Relaxed structures: Fe6CoPt

One point defect at a time was put into Fe6CoPt: Co vacancy; Pt vacancy. The perfect cell has 32 atoms. Its lattice was held, and the atoms relaxed.

A neutral Co vacancy in Fe6CoPt (P4/mmm), 32-atom cell, spin-polarized, relaxed in PBEsol (VASP):
{"group": "I4/mmm", "cell": {"a": 8.09, "c": 11.516}, "sites": [["Co", "2b", 0, 0, 0.5], ["Co", "4c", 0, 0.5, 0], ["Fe", "8f", 0.25, 0.25, 0.25], ["Fe", "8h", 0.2483, 0.2483, 0.5], ["Fe", "16n", 0, 0.2435, 0.1149], ["Fe", "16n", 0, 0.251, 0.3813], ["Pt", "4d", 0, 0.5, 0.25], ["Pt", "4e", 0, 0, 0.2513]]}

A neutral Pt vacancy in Fe6CoPt (P4/mmm), 32-atom cell, spin-polarized, relaxed in PBEsol (VASP):
{"group": "I4/mmm", "cell": {"a": 8.09, "c": 11.516}, "sites": [["Co", "4d", 0, 0.5, 0.25], ["Co", "4e", 0, 0, 0.2516], ["Fe", "8f", 0.25, 0.25, 0.25], ["Fe", "8h", 0.248, 0.248, 0.5], ["Fe", "16n", 0, 0.2361, 0.1235], ["Fe", "16n", 0, 0.252, 0.3667], ["Pt", "2b", 0, 0, 0.5], ["Pt", "4c", 0, 0.5, 0]]}
